Trigonal Rb2Fe3SnF12 from first principles

The starting structure is that of Cs2Cu3SnF12 (R-3m), with Cu replaced by Fe, and Cs replaced by Rb.

Method
VASP relaxed the atoms and the lattice in PBE+U, with PBE PAW potentials (F, Fe_pv, Rb_sv, Sn_d), a 520 eV cutoff, Gaussian smearing of 0.05 eV, U = 5.3 eV on Fe d and 4×4×4 k-points along the computed cell's own vectors. r2SCAN was run once at that geometry, with no U, from the same starting spins. The spins are collinear and spin–orbit coupling is left out, so no moment has an orbital part. An atom's moment is the part within a sphere round it, so the atoms' moments needn't add up to the cell's. In a test, such moments on V to Ni lay typically 0.2 to 0.4 μB from measured ordered moments. In a test, a search of spin orders like the one below ended with antiparallel spins for three in four known antiferromagnets, and with parallel ones for seven in eight ferromagnets.

Computing times, on virtual CPUs of a shared Intel Xeon server
Method | k-points | Work | Runs | Total CPU time
PBE+U (VASP) | 4×4×4 | 1 cell of 18 atoms, relaxed | 5 | 10 h
r2SCAN (VASP) | 4×4×4 | 1 cell of 18 atoms, fixed geometry | 1 | 14 h
A total includes any relaxation, mostly from another method's geometry, and further runs for band edges, spin states, other properties or references, whose cells and meshes can differ.

A machine-learned potential finds that the relaxed structure, once disturbed, distorts and gains about 11 meV per atom or more. The PBE+U formation energy is against the pure elements, each relaxed by the same method but with no U on Fe. It includes the fitted corrections of Wang et al. (2021) that the Materials Project uses: −0.462 eV for each F and −2.256 eV for each Fe. In a test on known compounds, such values lay typically 0.05 eV per atom from measured enthalpies, and over 0.18 in one case of ten. It doesn't show whether the crystal is stable against other compounds.

Results
Net spin moment of the 18-atom cell: PBE+U gives 4.00 μB, r2SCAN gives 4.00 μB
Formation energy: PBE+U gives −2.786 eV/atom
Volume: PBE+U gives 17.70 Å³ per atom

In PBE+U the state given has antiparallel spins that don't cancel, and a gap at the computed k-points. Its spins started with sizes of 5 μB on Fe. The crystal was first relaxed from a start with parallel spins, and one other pattern of signs was then tried at that geometry. That lay 7 meV per atom of Fe below the first state, so it was relaxed in its turn and is the one given. The first had parallel spins, with a net moment of 12.00 μB for this cell. So small a difference leaves the true order open. The relaxation kept the symmetry of the atoms and their starting spins. Any distortions of under 0.02 Å were then averaged out.

Structure
The crystal is trigonal (R-3m). Its 18-atom cell in POSCAR format:
Rb2Fe3SnF12
1.0
3.7429 2.161 6.5662
-3.7429 2.161 6.5662
0 -4.3219 6.5662
F Fe Rb Sn
12 3 2 1
Direct
0.583 0.1739 0.1739
0.1739 0.1739 0.583
0.1739 0.583 0.1739
0.417 0.8261 0.8261
0.8261 0.8261 0.417
0.8261 0.417 0.8261
0.1864 0.5719 0.5719
0.5719 0.5719 0.1864
0.5719 0.1864 0.5719
0.8136 0.4281 0.4281
0.4281 0.4281 0.8136
0.4281 0.8136 0.4281
0.5 0.5 0
0.5 0 0.5
0 0.5 0.5
0.0977 0.0977 0.0977
0.9023 0.9023 0.9023
0.5 0.5 0.5

Spin moments in μB, in the same order of atoms:
PBE+U: 0.04 0.00 0.00 0.04 0.00 0.00 −0.01 0.01 0.01 −0.01 0.01 0.01 3.78 3.78 −3.78 0.00 0.00 0.00
r2SCAN: 0.07 0.00 0.00 0.07 0.00 0.00 −0.02 0.02 0.02 −0.02 0.02 0.02 3.70 3.70 −3.68 0.00 0.00 0.00